Relaxed structures: CSi3

Shear strain was applied to CSi3 between [100] and [001]. The strain is the decrease of the right angle between them, in hundredths of a radian. Only the atoms relaxed in the strained cells.

CSi3 (P-4m2), +0.75% shear strain between [100] and [001], relaxed in PBEsol (Quantum ESPRESSO):
{"group": "Pm", "cell": {"a": 3.411, "b": 3.411, "c": 5.002, "beta": 90.43}, "sites": [["C", "1b", 0.5001, 0.5, 0.5], ["Si", "1a", 0.0014, 0, 0], ["Si", "1a", 0.4997, 0, 0.6999], ["Si", "1b", 0.9988, 0.5, 0.3001]]}

CSi3 (P-4m2), +1.5% shear strain between [100] and [001], relaxed in PBEsol (Quantum ESPRESSO):
{"group": "Pm", "cell": {"a": 3.411, "b": 3.411, "c": 5.002, "beta": 90.86}, "sites": [["C", "1b", 0.5003, 0.5, 0.5], ["Si", "1a", 0.0028, 0, 0], ["Si", "1a", 0.4993, 0, 0.6998], ["Si", "1b", 0.9976, 0.5, 0.3002]]}

CSi3 (P-4m2), +2.25% shear strain between [100] and [001], relaxed in PBEsol (Quantum ESPRESSO):
{"group": "Pm", "cell": {"a": 3.411, "b": 3.411, "c": 5.002, "beta": 91.29}, "sites": [["C", "1b", 0.5004, 0.5, 0.5], ["Si", "1a", 0.0043, 0, 0.0001], ["Si", "1a", 0.499, 0, 0.6997], ["Si", "1b", 0.9963, 0.5, 0.3002]]}
